ZrSn2 (I4/mcm)

This crystal was built from NbSn2 (I4/mcm) by replacing Nb by Zr.

How was it computed?
The geometry is from r2SCAN (our DFT code, 500 eV cutoff) under symmetry constraints. Values from the hybrid HSE06 (our DFT code) and PBEsol (our DFT code) follow a separate relaxation.

Computing times, on virtual CPUs of a shared Intel Xeon server
Method | k-points | One run
r2SCAN (our DFT code) | 9×9×9 | 2.4 min on 1 CPU
PBEsol (our DFT code) | 9×9×9 | 82 s on 1 CPU
r2SCAN+D3(BJ)+SOC (our DFT code) | 9×9×9 | 1.8 min on 2 CPUs
HSE06 (our DFT code) | 7×7×7 | 42 s on 8 CPUs
One run is the wall time to compute the 6-atom cell from scratch, at fixed geometry with those k-points, plus any analysis of its bands, orbitals and charges, which differs between methods.

A machine-learned potential finds that this structure, once disturbed, distorts and gains at least 60 meV per atom. HSE06 tends to make a metal's bands too wide and its moments too large, so a GGA is often nearer to measurement. The density of states is a broadened average over interpolated bands, and can be 20% or more from the value at the Fermi level itself.

What does the calculation predict?
Method | Formation energy (eV/atom) | Volume per atom (Å³) | Density of states at E_F (states/eV per atom) | Highest phonon at Γ (cm⁻¹)
r2SCAN | −0.257 | 26.81 | 0.40 | 244
HSE06 | −0.283 | 26.20 | 0.35 | n/a
PBEsol | −0.322 | 25.35 | 0.50 | 248

It has no band gap in r2SCAN, and the states at the Fermi level are mainly Zr d and Sn p. It has none in HSE06 either. VdW-DF2 in the program VASP disagrees on the volume per atom, giving 29.43 Å³.

What has been measured?
A sample of this composition has been made, with a cell that fits Fddd (Pérez et al., 2008).

What is known of its stability?
At 0 K, r2SCAN finds no imaginary vibration at the zone centre, though PBEsol finds almost no stiffness against one strain. The machine-learned potential PET-MAD-S 1.6 relaxes the crystal into a higher symmetry, or very nearly so.

Where are the atoms?
The crystal is tetragonal (I4/mcm). Its primitive cell in JSON:
{"lattice_angstrom": [[-3.618, 3.618, 3.0722], [3.618, -3.618, 3.0722], [3.618, 3.618, -3.0722]], "species": ["Zr", "Zr", "Sn", "Sn", "Sn", "Sn"], "fractional": [[0.75, 0.75, 0.0], [0.25, 0.25, 0.0], [0.2074, 0.7074, 0.9147], [0.7926, 0.2926, 0.0853], [0.7074, 0.7926, 0.5], [0.2926, 0.2074, 0.5]]}